Crystal record: InAl7N2As6 (Pmm2)

The starting structure is that of AlAs (F-43m), with 1/8 of the Al replaced by In and 1/4 of the As replaced by N in one ordered arrangement.

The geometry is from PBEsol (VASP, 520 eV cutoff) under symmetry constraints. Values from the machine-learned potential PET-OMAD-S and r2SCAN (VASP) follow a separate relaxation.

Computing times, on virtual CPUs of a shared Intel Xeon server
Method | k-points | One run
PBEsol (VASP) | 9×4×3 | 3.3 min on 2 CPUs
r2SCAN (VASP) | 9×4×3 | 3.7 min on 4 CPUs
r2SCAN-L (VASP) | 9×4×3 | 88 s on 16 CPUs
PET-OMAD-S | n/a | under 1 s on 1 CPU
One run is the wall time to compute the 16-atom cell from scratch, at fixed geometry with those k-points, plus any analysis of its bands, orbitals and charges, which differs between methods.

A machine-learned potential finds that this structure, once disturbed, distorts and gains at least 33 meV per atom. The density of states is a broadened average over interpolated bands, and can be 20% or more from the value at the Fermi level itself.

The crystal is orthorhombic (Pmm2). Its primitive cell in extended XYZ format, in Å:
16
Lattice="3.7896 0 0 0 7.7202 0 0 0 10.724" pbc="T T T"
N 0 0 9.401
N 0 3.86 4.049
Al 0 6.078 10.499
Al 0 5.449 5.208
Al 0 2.272 5.208
Al 1.895 0 8.362
Al 1.895 3.86 8.023
Al 0 1.642 10.499
Al 1.895 3.86 3.011
As 1.895 5.64 1.237
As 0 0 4.325
As 1.895 5.816 6.691
As 1.895 1.904 6.691
As 0 3.86 9.434
As 1.895 2.08 1.237
In 1.895 0 2.639

Property | PBEsol | PET-OMAD-S | r2SCAN
Formation energy (eV/atom) | −0.356 | −0.362 | −0.501
Volume per atom (Å³) | 19.61 | 19.67 | 19.70
Bulk modulus (GPa) | n/a | 76 | n/a
Density of states within 0.4 eV of E_F (states/eV per atom) | 0.16 | n/a | 0.10

It has no band gap in PBEsol, and the states at the Fermi level are mainly As p. The tight-binding model GFN1-xTB has no result, as it relaxes the crystal to another structure.

At 0 K, PET-OMAD-S finds no imaginary vibration in a supercell of 32 atoms.